Hexagonal WSnS2Te2 from first principles

The starting structure is that of WS2 (P6_3/mmc), with half of the W replaced by Sn and half of the S replaced by Te in one ordered arrangement.

VASP relaxed the cell in rev-vdW-DF2, with PBE PAW potentials (S, Sn_d, Te, W_sv), a 450 eV cutoff, Gaussian smearing of 0.1 eV.

Computing times, on virtual CPUs of a shared server
Method | k-points | One run
rev-vdW-DF2 (VASP) | 11×11×3 | not given
rSCAN (GPAW) | 11×11×3 | 6.1 min on 2 CPUs
One run is the wall time to compute the 6-atom cell from scratch, at fixed geometry with those k-points, plus any analysis of its bands, orbitals and charges, which differs between methods.

A machine-learned potential finds that this structure, once disturbed, distorts and gains at least 121 meV per atom. The formation energy's elemental references include the S8 molecule.

The crystal is hexagonal (P-6m2). Its primitive cell in fractional coordinates:
a, b, c = 3.579, 3.579, 12.857 Å; α, β, γ = 90°, 90°, 120°
S 0 0 0.3731
S 0 0 0.6269
Sn 0.3333 0.6667 0.5
Te 0.3333 0.6667 0.8594
Te 0.3333 0.6667 0.1406
W 0 0 0

Sn has 6 S at 2.63 Å.

Property | rev-vdW-DF2
Formation energy (eV/atom) | −0.158
Volume per atom (Å³) | 23.77

It has no band gap in rev-vdW-DF2.